Relaxed structures: HgGa2Se2

In HgGa2Se2, every Ga atom was replaced by Al or In. Each began in the structure of HgGa2Se2, and the atoms and the lattice relaxed within its symmetry.

HgGa2Se2 (R-3m), relaxed in HSE06 (VASP):
{"group": "R-3m", "cell": {"a": 3.779, "c": 36.26}, "sites": [["Ga", "6c", 0, 0, 0.4662], ["Hg", "3a", 0, 0, 0], ["Se", "6c", 0, 0, 0.2322]]}

HgGa2Se2 (R-3m), relaxed in PBEsol (VASP) (doubtful: it relaxed to a cell whose proportions differ from the given one's by over 8%):
{"group": "R-3m", "cell": {"a": 3.736, "c": 32.557}, "sites": [["Ga", "6c", 0, 0, 0.4628], ["Hg", "3a", 0, 0, 0], ["Se", "6c", 0, 0, 0.2402]]}

HgGa2Se2 (R-3m), relaxed in r2SCAN (VASP):
{"group": "R-3m", "cell": {"a": 3.766, "c": 33.734}, "sites": [["Ga", "6c", 0, 0, 0.464], ["Hg", "3a", 0, 0, 0], ["Se", "6c", 0, 0, 0.2371]]}

HgGa2Se2 (R-3m), relaxed in mBEEF (VASP):
{"group": "R-3m", "cell": {"a": 3.805, "c": 36.081}, "sites": [["Ga", "6c", 0, 0, 0.4659], ["Hg", "3a", 0, 0, 0], ["Se", "6c", 0, 0, 0.232]]}

HgGa2Se2 (R-3m), relaxed in LDA (SIESTA) (doubtful: it relaxed to a cell whose proportions differ from the given one's by over 8%):
{"group": "R-3m", "cell": {"a": 3.703, "c": 31.239}, "sites": [["Ga", "6c", 0, 0, 0.4615], ["Hg", "3a", 0, 0, 0], ["Se", "6c", 0, 0, 0.2439]]}

HgAl2Se2 (R-3m), relaxed in PBEsol (VASP) (doubtful: it relaxed to a cell whose proportions differ from the given one's by over 8%):
{"group": "R-3m", "cell": {"a": 3.712, "c": 33.588}, "sites": [["Al", "6c", 0, 0, 0.4617], ["Hg", "3a", 0, 0, 0], ["Se", "6c", 0, 0, 0.2402]]}

HgAl2Se2 (R-3m), relaxed in r2SCAN (VASP):
{"group": "R-3m", "cell": {"a": 3.751, "c": 34.484}, "sites": [["Al", "6c", 0, 0, 0.4627], ["Hg", "3a", 0, 0, 0], ["Se", "6c", 0, 0, 0.237]]}

HgAl2Se2 (R-3m), relaxed in mBEEF (VASP):
{"group": "R-3m", "cell": {"a": 3.767, "c": 37.295}, "sites": [["Al", "6c", 0, 0, 0.4656], ["Hg", "3a", 0, 0, 0], ["Se", "6c", 0, 0, 0.231]]}

HgAl2Se2 (R-3m), relaxed in LDA (SIESTA) (doubtful: it relaxed to a cell whose proportions differ from the given one's by over 8%):
{"group": "R-3m", "cell": {"a": 3.67, "c": 32.307}, "sites": [["Al", "6c", 0, 0, 0.4605], ["Hg", "3a", 0, 0, 0], ["Se", "6c", 0, 0, 0.2435]]}

HgIn2Se2 (R-3m), relaxed in PBEsol (VASP) (doubtful: it relaxed to a cell whose proportions differ from the given one's by over 8%):
{"group": "R-3m", "cell": {"a": 3.998, "c": 32.883}, "sites": [["Hg", "3a", 0, 0, 0], ["In", "6c", 0, 0, 0.4578], ["Se", "6c", 0, 0, 0.2483]]}

HgIn2Se2 (R-3m), relaxed in r2SCAN (VASP):
{"group": "R-3m", "cell": {"a": 4.03, "c": 34.532}, "sites": [["Hg", "3a", 0, 0, 0], ["In", "6c", 0, 0, 0.4595], ["Se", "6c", 0, 0, 0.244]]}

HgIn2Se2 (R-3m), relaxed in mBEEF (VASP):
{"group": "R-3m", "cell": {"a": 4.066, "c": 37.131}, "sites": [["Hg", "3a", 0, 0, 0], ["In", "6c", 0, 0, 0.4625], ["Se", "6c", 0, 0, 0.2376]]}

HgIn2Se2 (R-3m), relaxed in LDA (SIESTA) (doubtful: it relaxed to a cell whose proportions differ from the given one's by over 8%):
{"group": "R-3m", "cell": {"a": 4.042, "c": 28.952}, "sites": [["Hg", "3a", 0, 0, 0], ["In", "6c", 0, 0, 0.4523], ["Se", "6c", 0, 0, 0.2593]]}

HgAl2Se2 (R-3m), held on the lattice of HgGa2Se2, relaxed in HSE06 (VASP):
{"group": "R-3m", "cell": {"a": 3.779, "c": 36.272}, "sites": [["Al", "6c", 0, 0, 0.4646], ["Hg", "3a", 0, 0, 0], ["Se", "6c", 0, 0, 0.2331]]}

HgAl2Se2 (R-3m), held on the lattice of HgGa2Se2, relaxed in PBEsol (VASP) (doubtful: it relaxed to a cell whose proportions differ from the given one's by over 8%):
{"group": "R-3m", "cell": {"a": 3.736, "c": 32.557}, "sites": [["Al", "6c", 0, 0, 0.4607], ["Hg", "3a", 0, 0, 0], ["Se", "6c", 0, 0, 0.2419]]}

HgAl2Se2 (R-3m), held on the lattice of HgGa2Se2, relaxed in r2SCAN (VASP):
{"group": "R-3m", "cell": {"a": 3.766, "c": 33.736}, "sites": [["Al", "6c", 0, 0, 0.462], ["Hg", "3a", 0, 0, 0], ["Se", "6c", 0, 0, 0.2382]]}

HgAl2Se2 (R-3m), held on the lattice of HgGa2Se2, relaxed in mBEEF (VASP):
{"group": "R-3m", "cell": {"a": 3.807, "c": 36.076}, "sites": [["Al", "6c", 0, 0, 0.4646], ["Hg", "3a", 0, 0, 0], ["Se", "6c", 0, 0, 0.2325]]}

HgAl2Se2 (R-3m), held on the lattice of HgGa2Se2, relaxed in LDA (SIESTA) (doubtful: it relaxed to a cell whose proportions differ from the given one's by over 8%):
{"group": "R-3m", "cell": {"a": 3.703, "c": 31.282}, "sites": [["Al", "6c", 0, 0, 0.4595], ["Hg", "3a", 0, 0, 0], ["Se", "6c", 0, 0, 0.2451]]}
